Relaxed structures: NbSnPtS6

In a sheet of NbSnPtS6, a fraction x of the S atoms was replaced by Se. Every composition used one cell of 9 atoms with 6 of these sites, and the atoms and the in-plane lattice relaxed.

A sheet of NbSnPtS6, relaxed in PBEsol (GPAW):
9
Lattice="3.4879 0 0 -1.7439 8.9968 0 0 0 16.1361" pbc="T T F"
S 0 2.02 6.523
S 1.744 4.864 6.56
S 0 8.239 6.699
Sn 0 5.994 7.948
Pt 0 0.169 8.077
Nb 1.744 2.703 8.135
S 0 3.928 9.436
S 1.744 7.183 9.399
S 1.744 0.887 9.608

A sheet of NbSnPtSe2S4, relaxed in PBEsol (GPAW):
9
Lattice="3.5341 0 0 -1.7671 9.0479 0 0 0 16.1579" pbc="T T F"
Se 1.767 4.88 6.397
S 0 2.006 6.562
S 0 8.316 6.734
Sn 0 6.055 7.936
Pt 0 0.176 8.123
Nb 1.767 2.702 8.143
S 0 3.963 9.392
S 1.767 7.201 9.401
Se 1.767 0.893 9.817

A sheet of NbSnPtSe4S2, relaxed in PBEsol (GPAW):
9
Lattice="3.5815 0 0 -1.7908 9.1472 0 0 0 16.2159" pbc="T T F"
Se 1.791 4.894 6.484
S 0 2.058 6.59
Se 0 8.398 6.584
Sn 0 6.113 7.99
Pt 0 0.217 8.12
Nb 1.791 2.684 8.164
S 1.791 7.334 9.388
Se 0 3.994 9.603
Se 1.791 0.896 9.838

A sheet of NbSnPtSe5S, relaxed in PBEsol (GPAW):
9
Lattice="3.6133 0 0 -1.8066 9.1975 0 0 0 16.2449" pbc="T T F"
Se 1.807 4.932 6.485
S 0 2.06 6.556
Se 0 8.44 6.637
Sn 0 6.123 8
Pt 0 0.253 8.134
Nb 1.807 2.692 8.112
Se 0 3.973 9.575
Se 1.807 7.369 9.559
Se 1.807 0.948 9.831

A sheet of NbSnPtSe6, relaxed in PBEsol (GPAW):
9
Lattice="3.6327 0 0 -1.8163 9.2751 0 0 0 16.2739" pbc="T T F"
Se 0 2.094 6.443
Se 1.816 4.995 6.525
Se 0 8.502 6.677
Sn 0 6.179 8.037
Pt 0 0.229 8.157
Nb 1.816 2.736 8.171
Se 0 4.013 9.597
Se 1.816 7.423 9.59
Se 1.816 0.931 9.823
